Relaxed structures: Ni3Zn4

One point defect at a time was put into Ni3Zn4: Ni vacancy; C interstitial. The perfect cell has 28 atoms. Its lattice was held, and the atoms relaxed.

A neutral Ni vacancy in Ni3Zn4 (P63/m), 28-atom cell, relaxed in r2SCAN:
27
Lattice="6.8205 0 0 -3.4103 5.9067 0 0 0 8.3002" pbc="T T T"
Zn 1.001 1.224 1.046
Ni -0.915 2.801 1.01
Ni 1.495 3.687 1.047
Ni -0.521 5.316 1.049
Zn 5.248 0.26 1.056
Zn 3.416 1.974 1.066
Zn 3.992 4.396 1.078
Ni 3.861 0.577 3.113
Zn -0.69 1.551 3.113
Ni 1.891 2.235 3.113
Zn 0.007 3.956 3.113
Zn 2.451 4.671 3.113
Zn -1.869 5.661 3.113
Zn 3.992 4.396 5.148
Zn 5.248 0.26 5.17
Zn 1.001 1.224 5.18
Zn 3.416 1.974 5.159
Ni -0.915 2.801 5.215
Ni 1.495 3.687 5.178
Ni -0.521 5.316 5.176
Ni 3.921 0.576 7.263
Zn -0.553 1.456 7.263
Ni 1.956 2.212 7.263
Ni 4.367 3.105 7.263
Zn 0.025 3.944 7.263
Zn 2.429 4.684 7.263
Zn -1.844 5.644 7.263

A neutral Ni vacancy in Ni3Zn4 (P63/m), 28-atom cell, relaxed in PBEsol:
27
Lattice="6.7974 0 0 -3.3987 5.8867 0 0 0 8.2761" pbc="T T T"
Zn 0.996 1.217 1.043
Ni -0.914 2.793 1.006
Ni 1.488 3.674 1.043
Ni -0.517 5.3 1.045
Zn 5.234 0.258 1.052
Zn 3.407 1.968 1.067
Zn 3.978 4.382 1.077
Ni 3.847 0.572 3.104
Zn -0.691 1.547 3.104
Ni 1.887 2.228 3.104
Zn 0.003 3.941 3.104
Zn 2.444 4.654 3.104
Zn -1.867 5.641 3.104
Zn 3.407 1.968 5.14
Zn 3.978 4.382 5.131
Zn 5.234 0.258 5.155
Zn 0.996 1.217 5.164
Ni -0.914 2.793 5.201
Ni 1.488 3.674 5.164
Ni -0.517 5.3 5.162
Ni 3.907 0.576 7.242
Zn -0.549 1.45 7.242
Ni 1.952 2.206 7.242
Ni 4.352 3.093 7.242
Zn 0.025 3.931 7.242
Zn 2.423 4.67 7.242
Zn -1.841 5.624 7.242

A neutral C interstitial in Ni3Zn4 (P63/m), 28-atom cell, relaxed in r2SCAN:
29
Lattice="6.8205 0 0 -3.4103 5.9067 0 0 0 8.3002" pbc="T T T"
Zn 5.3 0.274 1.048
Zn 1.081 1.252 1.031
Ni -0.906 2.842 1.028
Zn 4.002 4.499 1.036
Zn 3.452 2.023 1.062
Ni 1.49 3.719 1.083
Ni -0.476 5.346 1.094
Zn -0.32 1.489 3.003
Ni 4.01 0.596 3.121
Ni 4.418 3.24 3.074
Zn 0.071 3.995 3.146
Zn 2.455 4.709 3.149
Ni 2.006 2.262 3.154
Zn -1.783 5.699 3.153
C 4.858 1.834 4.117
Zn 1.001 1.243 5.231
Ni -0.909 2.826 5.212
Ni 1.475 3.712 5.237
Zn 3.98 4.488 5.235
Ni -0.508 5.346 5.243
Zn 5.262 0.192 5.322
Zn 3.299 2.018 5.389
Zn -0.544 1.514 7.304
Ni 1.932 2.259 7.33
Ni 4.392 3.153 7.317
Zn 0.026 3.983 7.299
Zn 2.437 4.688 7.319
Zn -1.819 5.684 7.294
Ni 3.934 0.611 7.36

A neutral C interstitial in Ni3Zn4 (P63/m), 28-atom cell, relaxed in PBEsol:
29
Lattice="6.7974 0 0 -3.3987 5.8867 0 0 0 8.2761" pbc="T T T"
Zn 5.285 0.274 1.045
Zn 1.076 1.246 1.03
Ni -0.904 2.834 1.026
Zn 3.987 4.484 1.034
Zn 3.441 2.015 1.061
Ni 1.486 3.706 1.081
Ni -0.473 5.329 1.089
Zn -0.323 1.48 2.996
Ni 3.991 0.59 3.112
Ni 2.001 2.254 3.147
Ni 4.399 3.227 3.067
Zn 0.068 3.977 3.136
Zn 2.446 4.697 3.14
Zn -1.781 5.678 3.143
C 4.845 1.823 4.11
Zn 0.995 1.236 5.215
Ni -0.903 2.825 5.198
Ni 1.47 3.699 5.221
Zn 3.967 4.472 5.219
Ni -0.503 5.331 5.227
Zn 5.252 0.194 5.305
Zn 3.289 2.011 5.367
Ni 3.92 0.611 7.336
Zn -0.54 1.508 7.283
Ni 1.927 2.252 7.307
Ni 4.376 3.14 7.295
Zn 0.027 3.97 7.279
Zn 2.43 4.676 7.297
Zn -1.815 5.665 7.273
